Relaxed structures: Ni6Ga4AlIn

In Ni6Ga4AlIn, every In atom was replaced by Mg, Si, Sn or Tl. Each began in the structure of Ni6Ga4AlIn, and the atoms and the lattice relaxed within its symmetry.

Ni6Ga4MgAl (I4/mmm), relaxed in PBEsol:
{"group": "I4/mmm", "cell": {"a": 4.101, "c": 17.258}, "sites": [["Al", "2a", 0, 0, 0], ["Ga", "4e", 0, 0, 0.1673], ["Ga", "4e", 0, 0, 0.3329], ["Mg", "2b", 0, 0, 0.5], ["Ni", "4d", 0, 0.5, 0.25], ["Ni", "8g", 0, 0.5, 0.0894]]}

Ni6Ga4AlSi (I4/mmm), relaxed in PBEsol:
{"group": "I4/mmm", "cell": {"a": 4.01, "c": 17.366}, "sites": [["Al", "2a", 0, 0, 0], ["Ga", "4e", 0, 0, 0.1649], ["Ga", "4e", 0, 0, 0.3341], ["Ni", "4d", 0, 0.5, 0.25], ["Ni", "8g", 0, 0.5, 0.0782], ["Si", "2b", 0, 0, 0.5]]}

Ni6Ga4AlSn (I4/mmm), relaxed in PBEsol:
{"group": "I4/mmm", "cell": {"a": 4.132, "c": 17.429}, "sites": [["Al", "2a", 0, 0, 0], ["Ga", "4e", 0, 0, 0.1679], ["Ga", "4e", 0, 0, 0.3283], ["Ni", "4d", 0, 0.5, 0.25], ["Ni", "8g", 0, 0.5, 0.0915], ["Sn", "2b", 0, 0, 0.5]]}

Ni6Ga4AlTl (I4/mmm), relaxed in PBEsol:
{"group": "I4/mmm", "cell": {"a": 4.125, "c": 17.715}, "sites": [["Al", "2a", 0, 0, 0], ["Ga", "4e", 0, 0, 0.1691], ["Ga", "4e", 0, 0, 0.3281], ["Ni", "4d", 0, 0.5, 0.25], ["Ni", "8g", 0, 0.5, 0.0958], ["Tl", "2b", 0, 0, 0.5]]}

Ni6Ga4AlTl (I4/mmm), relaxed in HSE06:
{"group": "I4/mmm", "cell": {"a": 4.143, "c": 17.718}, "sites": [["Al", "2a", 0, 0, 0], ["Ga", "4e", 0, 0, 0.1689], ["Ga", "4e", 0, 0, 0.3286], ["Ni", "4d", 0, 0.5, 0.25], ["Ni", "8g", 0, 0.5, 0.095], ["Tl", "2b", 0, 0, 0.5]]}
